Trigonal KNa5Sb2 from first principles

This crystal was built from Na3Sb (P63/mmc) by replacing 16.7% of the Na by K in an ordered pattern.

How was it computed?
We optimised the atoms and lattice with plane-wave r2SCAN in VASP, keeping the symmetry. We then ran the hybrid PBE0@PBE (GPAW) on the result. For comparison we relaxed it with PBEsol (GPAW).

Computing times, on virtual CPUs of a shared Intel Xeon server
Method | k-points | One run
r2SCAN (VASP) | 6×6×3 | not given
r2SCAN (GPAW) | 6×6×3 | 7.2 min on 8 CPUs
PBEsol (GPAW) | 6×6×3 | 1.8 min on 2 CPUs
PBE0@PBE (GPAW) | 3×3×2 | 88 s on 2 CPUs
One run is the wall time to compute the 8-atom cell from scratch, at fixed geometry with those k-points, plus any analysis of its bands, orbitals and charges, which differs between methods.

Where are the atoms?
The crystal is trigonal (P3m1). Its primitive cell in POSCAR format:
KNa5Sb2
1.0
4.6714 -2.697 0
0 5.394 0
0 0 9.9327
K Na Sb
1 5 2
Direct
0.6667 0.3333 0.914
0.3333 0.6667 0.421
0 0 0.2682
0 0 0.7181
0.6667 0.3333 0.5799
0.3333 0.6667 0.0988
0.3333 0.6667 0.738
0.6667 0.3333 0.262

What is known of its stability?
At 0 K, the machine-learned potential PET-OMAD-S finds no imaginary vibration in a supercell of 32 atoms. Its r2SCAN energy of mixing from Na3Sb and K3Sb in the P63/mmc structure is +9 meV/atom.

What does the calculation predict?
Property | Method and value
Band gap (eV) | r2SCAN gives 0.88, PBE0@PBE gives 1.53, PBEsol gives 0.39
Formation energy (eV/atom) | r2SCAN gives −0.563, PBEsol gives −0.420
Volume per atom (Å³) | r2SCAN gives 31.29, PBEsol gives 30.83
Harmonic-mean electron mass (m_e) | r2SCAN gives 0.127, PBEsol gives 0.072
Harmonic-mean hole mass (m_e) | r2SCAN gives 0.75, PBEsol gives 0.65

In r2SCAN the gap is nearly direct; the valence edge is mainly Sb p; the conduction edge is mainly Sb s and Na s. MS2 in the program VASP has no result, as its relaxation didn't settle in 14 steps.